Relaxed structures: Ta2BP

Films of Ta2BP with (11-20) faces were cut to different thicknesses. Each has the bulk's composition, and bare surfaces. Indices refer to the conventional cell of the ordered crystal (R-3m). The in-plane lattice was held at the bulk's, and all atoms relaxed.

The (11-20) surface of Ta2BP (R-3m), 5.0 Å film, relaxed in PBEsol:
12
Lattice="6.0734 -0.0071 0 -1.8229 5.4778 0 0 0 16.3292" pbc="T T F"
P 3.037 -0.004 6.222
B -0.911 2.739 6.574
Ta 0.878 1.281 6.69
Ta 3.373 4.189 6.69
B 0 0 8.165
Ta 4.22 1.384 8.165
P 2.125 2.735 8.165
Ta 0.031 4.086 8.165
Ta 0.878 1.281 9.639
Ta 3.373 4.189 9.639
B -0.911 2.739 9.755
P 3.037 -0.004 10.107

The (11-20) surface of Ta2BP (R-3m), 5.0 Å film, relaxed in r2SCAN:
12
Lattice="6.0946 -0.016 0 -1.8372 5.5211 0 0 0 16.3292" pbc="T T F"
P 3.047 -0.008 6.216
B -0.919 2.761 6.568
Ta 0.871 1.287 6.686
Ta 3.386 4.218 6.686
B 0 0 8.165
Ta 4.233 1.391 8.165
P 2.129 2.753 8.165
Ta 0.024 4.114 8.165
Ta 0.871 1.287 9.643
Ta 3.386 4.218 9.643
B -0.919 2.761 9.761
P 3.047 -0.008 10.114

The (11-20) surface of Ta2BP (R-3m), 6.7 Å film, relaxed in PBEsol:
16
Lattice="6.0734 -0.0071 0 -1.8229 5.4778 0 0 0 17.9937" pbc="T T F"
P 3.037 -0.004 6.188
B -0.911 2.739 6.55
Ta 0.892 1.254 6.751
Ta 3.358 4.216 6.751
Ta 4.251 1.403 8.083
Ta -0.001 4.068 8.083
P 2.125 2.735 8.165
B 0 0 8.261
B -0.911 2.739 9.732
P 3.037 -0.004 9.829
Ta 0.911 1.329 9.91
Ta 3.34 4.142 9.91
Ta 4.27 1.477 11.243
Ta -0.019 3.993 11.243
B 0 0 11.444
P 2.125 2.735 11.806

The (11-20) surface of Ta2BP (R-3m), 6.7 Å film, relaxed in r2SCAN:
16
Lattice="6.0946 -0.016 0 -1.8372 5.5211 0 0 0 17.9937" pbc="T T F"
P 3.047 -0.008 6.178
B -0.919 2.761 6.546
Ta 0.882 1.249 6.731
Ta 3.375 4.256 6.731
Ta 4.264 1.414 8.084
P 2.129 2.753 8.132
Ta -0.007 4.091 8.084
B 0 0 8.254
B -0.919 2.761 9.739
P 3.047 -0.008 9.862
Ta 0.912 1.331 9.909
Ta 3.346 4.174 9.909
Ta 4.294 1.496 11.263
Ta -0.036 4.009 11.263
B 0 0 11.448
P 2.129 2.753 11.816

The (11-20) surface of Ta2BP (R-3m), 8.3 Å film, relaxed in PBEsol:
20
Lattice="6.0734 -0.0071 0 -1.8229 5.4778 0 0 0 19.6583" pbc="T T F"
P 3.037 -0.004 6.202
B -0.911 2.739 6.53
Ta 0.899 1.263 6.727
Ta 3.352 4.208 6.727
Ta 4.272 1.414 8.081
Ta -0.021 4.057 8.081
B 0 0 8.225
P 2.125 2.735 8.15
P 3.037 -0.004 9.829
Ta 0.826 1.335 9.829
B -0.911 2.739 9.829
Ta 3.425 4.136 9.829
B 0 0 11.434
P 2.125 2.735 11.508
Ta 4.272 1.414 11.577
Ta -0.021 4.057 11.577
Ta 0.899 1.263 12.931
Ta 3.352 4.208 12.931
B -0.911 2.739 13.128
P 3.037 -0.004 13.456

The (11-20) surface of Ta2BP (R-3m), 8.3 Å film, relaxed in r2SCAN:
20
Lattice="6.0946 -0.016 0 -1.8372 5.5211 0 0 0 19.6583" pbc="T T F"
P 3.047 -0.008 6.186
B -0.919 2.761 6.514
Ta 0.886 1.261 6.706
Ta 3.371 4.244 6.706
Ta 4.29 1.421 8.063
P 2.129 2.753 8.117
Ta -0.033 4.084 8.063
B 0 0 8.221
P 3.047 -0.008 9.829
Ta 0.823 1.348 9.829
B -0.919 2.761 9.829
Ta 3.434 4.157 9.829
B 0 0 11.438
P 2.129 2.753 11.541
Ta 4.29 1.421 11.595
Ta -0.033 4.084 11.595
Ta 0.886 1.261 12.953
Ta 3.371 4.244 12.953
B -0.919 2.761 13.144
P 3.047 -0.008 13.472

The (11-20) surface of Ta2BP (R-3m), 10.0 Å film, relaxed in PBEsol:
24
Lattice="6.0734 -0.0071 0 -1.8229 5.4778 0 0 0 21.3229" pbc="T T F"
P 3.037 -0.004 6.188
B -0.911 2.739 6.526
Ta 0.893 1.264 6.719
Ta 3.357 4.206 6.719
Ta 4.273 1.407 8.076
Ta -0.022 4.064 8.076
B 0 0 8.218
P 2.125 2.735 8.162
P 3.037 -0.004 9.831
Ta 0.829 1.293 9.822
B -0.911 2.739 9.806
Ta 3.421 4.178 9.822
B 0 0 11.517
Ta 4.333 1.439 11.501
P 2.125 2.735 11.491
Ta -0.082 4.032 11.501
B -0.911 2.739 13.105
P 3.037 -0.004 13.161
Ta 0.889 1.325 13.247
Ta 3.361 4.145 13.247
Ta 4.269 1.467 14.604
Ta -0.018 4.003 14.604
B 0 0 14.797
P 2.125 2.735 15.135

The (11-20) surface of Ta2BP (R-3m), 10.0 Å film, relaxed in r2SCAN:
24
Lattice="6.0946 -0.016 0 -1.8372 5.5211 0 0 0 21.3229" pbc="T T F"
P 3.047 -0.008 6.165
B -0.919 2.761 6.502
Ta 0.878 1.261 6.685
Ta 3.38 4.244 6.685
Ta 4.292 1.414 8.051
P 2.129 2.753 8.11
Ta -0.034 4.091 8.051
B 0 0 8.206
P 3.047 -0.008 9.826
Ta 0.827 1.306 9.798
B -0.919 2.761 9.813
Ta 3.431 4.199 9.798
B 0 0 11.51
Ta 4.349 1.439 11.525
P 2.129 2.753 11.496
Ta -0.092 4.066 11.525
B -0.919 2.761 13.117
P 3.047 -0.008 13.213
Ta 0.884 1.33 13.272
Ta 3.373 4.175 13.272
Ta 4.298 1.484 14.637
Ta -0.041 4.021 14.637
B 0 0 14.821
P 2.129 2.753 15.158
